Relaxed structures: GeO2

The outermost plane of O on both faces of a (0001) film of GeO2 was replaced by S or Se. The film has 15 atoms in its cell. They relaxed, at the in-plane lattice that an earlier step gave it.

A (0001) film of GeO2, about 10 Å thick, relaxed in PBE (GPAW):
15
Lattice="5.0857 0 0 -2.5429 4.4044 0 0 0 21.7445" pbc="T T F"
O -1.098 2.755 7.277
O 1.473 1.472 7.351
O 1.562 4.32 7.614
Ge -0.162 1.436 8.01
Ge 2.396 2.821 8.05
O 0.022 1.678 9.774
O 2.468 2.719 9.833
Ge -1.273 2.204 10.872
O -1.046 3.626 11.912
O 3.622 0.82 11.971
Ge 3.923 0.858 13.735
Ge -1.098 3.74 13.694
O 0.564 0.807 14.131
O 0.532 3.865 14.394
O 3.248 2.328 14.468

A (0001) film of GeO2, about 10 Å thick, with S for the outermost O, relaxed in PBE (GPAW):
15
Lattice="5.0857 0 0 -2.5429 4.4044 0 0 0 20.1909" pbc="T T F"
S 0.87 1.136 5.991
S 3.235 2.772 6.482
Ge 4.094 0.891 7.111
O 0.619 3.961 7.834
Ge 1.456 2.356 7.867
O -0.124 1.456 8.738
O 2.244 2.163 9.501
Ge -1.187 2.056 10.095
O -0.452 3.542 10.69
O 3.887 0.835 11.452
Ge -0.226 4.321 12.324
O 1.346 1.444 12.357
Ge -0.275 1.305 13.08
S -1.476 2.989 13.709
S 1.124 4.219 14.2

A (0001) film of GeO2, about 10 Å thick, with Se for the outermost O, relaxed in PBE (GPAW):
15
Lattice="5.0857 0 0 -2.5429 4.4044 0 0 0 20.1909" pbc="T T F"
Se 3.229 2.966 4.992
Se 0.335 0.823 5.412
Ge 3.613 0.886 7.081
O 0.711 3.554 7.441
Ge 1.431 1.992 7.991
O -0.34 1.378 8.672
O 2.147 2.35 9.671
Ge -1.234 2.137 10.095
O -0.566 3.72 10.52
O 4.062 0.983 11.519
Ge 0.102 4.161 12.2
O 1.653 1.161 12.75
Ge -0.031 1.718 13.109
Se 4.205 0.121 14.779
Se -1.641 3.091 15.199
